Relaxed structures from a DFT study of interstitial C in Ta3N5 (Cmcm)

They can include metastable forms and reference structures, such as a clean host or a free molecule. Learned potentials proposed many of the starting structures, and made any amorphous part.

A periodic cell (CN50Ta30, charge -1, net moment 1 μB), relaxed in HSE06:
81
Lattice="0 -10.2616 0 0 0 10.2984 -9.6807 -5.1308 0" pbc="T T T"
Ta -7.73 -11.638 0.597
Ta -3.86 -11.645 0.609
Ta -9.657 -6.515 0.614
Ta -5.781 -6.513 0.598
Ta -1.913 -6.523 0.591
N -5.799 -12.251 0.722
N -7.716 -7.121 0.721
N -1.917 -1.989 0.737
N -9.663 -12.243 0.752
N -3.85 -7.115 0.752
N -9.655 -14.916 1.192
N -7.735 -9.786 1.198
N -3.858 -9.788 1.194
N -5.778 -4.658 1.195
N -1.93 -4.662 1.173
N -7.718 -12.701 2.542
N -5.805 -7.577 2.541
N -9.632 -7.475 2.525
Ta -1.916 -3.136 2.537
N -3.891 -2.364 2.526
Ta -9.661 -13.391 2.565
Ta -7.742 -8.252 2.554
Ta -3.864 -8.257 2.565
N -1.919 -7.591 2.561
Ta -5.788 -3.124 2.552
N -2.595 -4.681 3.844
C -1.216 -4.702 3.793
N -9.649 -14.943 3.899
N -7.694 -9.793 3.914
N -3.854 -9.807 3.902
N -5.808 -4.663 3.911
N -9.623 -12.328 4.375
N -5.798 -12.264 4.368
N -3.888 -7.172 4.365
N -7.723 -7.13 4.371
N -1.921 -2.02 4.367
Ta -3.857 -11.659 4.507
Ta -7.729 -11.648 4.515
Ta -9.661 -6.526 4.508
Ta -5.786 -6.515 4.514
Ta -1.911 -6.533 4.539
Ta -9.648 -14.032 5.731
Ta -7.728 -8.902 5.739
Ta -3.861 -8.899 5.729
Ta -5.78 -3.773 5.739
Ta -1.909 -3.761 5.774
N -7.713 -13.438 5.915
N -9.632 -8.277 5.92
N -5.788 -8.303 5.912
N -1.909 -8.282 5.873
N -3.871 -3.142 5.913
N -7.742 -10.758 6.346
N -3.849 -10.753 6.339
N -9.667 -5.626 6.34
N -5.767 -5.628 6.345
N -1.934 -5.624 6.35
N -9.658 -12.969 7.701
N -5.786 -12.954 7.717
Ta -7.721 -12.286 7.705
Ta -3.852 -12.282 7.695
N -7.709 -7.824 7.72
N -3.839 -7.84 7.701
Ta -5.769 -7.155 7.707
Ta -1.906 -7.152 7.703
Ta -9.639 -7.15 7.701
N -1.907 -2.727 7.676
N -3.848 -10.745 9.049
N -9.656 -5.612 9.046
N -7.73 -10.749 9.06
N -5.783 -5.619 9.059
N -1.908 -5.627 9.054
N -7.726 -13.427 9.513
N -9.661 -8.29 9.51
N -5.778 -8.297 9.514
N -1.912 -8.293 9.516
N -3.847 -3.159 9.506
Ta -9.66 -14.041 9.659
Ta -7.724 -8.892 9.66
Ta -3.85 -8.909 9.661
Ta -5.789 -3.763 9.659
Ta -1.917 -3.771 9.659

A periodic cell (CN50Ta30, charge -1, net moment 1 μB), relaxed in DD-RSH-CAM:
81
Lattice="0 -10.2616 0 0 0 10.2984 -9.6807 -5.1308 0" pbc="T T T"
Ta -7.73 -11.638 0.598
Ta -3.86 -11.646 0.61
Ta -9.656 -6.515 0.615
Ta -5.781 -6.513 0.599
Ta -1.913 -6.523 0.593
N -5.8 -12.252 0.723
N -7.716 -7.123 0.722
N -1.918 -1.989 0.737
N -9.663 -12.243 0.753
N -3.85 -7.116 0.754
N -9.655 -14.917 1.191
N -7.735 -9.786 1.198
N -3.859 -9.789 1.193
N -5.778 -4.659 1.195
N -1.93 -4.662 1.173
N -7.719 -12.703 2.542
N -5.806 -7.579 2.54
N -9.632 -7.475 2.524
Ta -1.917 -3.134 2.535
N -3.892 -2.364 2.525
Ta -9.662 -13.394 2.565
Ta -7.742 -8.254 2.555
Ta -3.865 -8.26 2.565
N -1.919 -7.594 2.561
Ta -5.789 -3.127 2.552
N -2.59 -4.684 3.842
C -1.215 -4.705 3.79
N -9.648 -14.945 3.899
N -7.694 -9.794 3.914
N -3.854 -9.808 3.902
N -5.807 -4.664 3.911
N -9.622 -12.33 4.373
N -5.798 -12.266 4.366
N -3.889 -7.172 4.364
N -7.723 -7.131 4.37
N -1.921 -2.021 4.365
Ta -3.858 -11.659 4.506
Ta -7.729 -11.649 4.514
Ta -9.661 -6.527 4.507
Ta -5.787 -6.515 4.513
Ta -1.911 -6.536 4.541
Ta -9.648 -14.032 5.732
Ta -7.728 -8.902 5.74
Ta -3.861 -8.899 5.73
Ta -5.78 -3.774 5.74
Ta -1.91 -3.76 5.779
N -7.713 -13.437 5.918
N -9.631 -8.277 5.921
N -5.788 -8.302 5.914
N -1.909 -8.282 5.876
N -3.871 -3.141 5.914
N -7.742 -10.757 6.345
N -3.851 -10.752 6.339
N -9.667 -5.626 6.34
N -5.768 -5.628 6.344
N -1.934 -5.623 6.35
N -9.658 -12.967 7.701
N -5.786 -12.952 7.718
Ta -7.721 -12.283 7.706
Ta -3.852 -12.279 7.695
N -7.708 -7.822 7.72
N -3.838 -7.838 7.702
Ta -5.768 -7.152 7.708
Ta -1.905 -7.15 7.704
Ta -9.638 -7.147 7.701
N -1.907 -2.724 7.677
N -3.849 -10.744 9.049
N -9.655 -5.611 9.046
N -7.73 -10.748 9.061
N -5.782 -5.618 9.059
N -1.907 -5.626 9.055
N -7.726 -13.426 9.512
N -9.661 -8.289 9.509
N -5.778 -8.296 9.513
N -1.912 -8.291 9.516
N -3.847 -3.158 9.505
Ta -9.66 -14.041 9.658
Ta -7.725 -8.891 9.659
Ta -3.851 -8.909 9.66
Ta -5.789 -3.763 9.657
Ta -1.918 -3.77 9.658
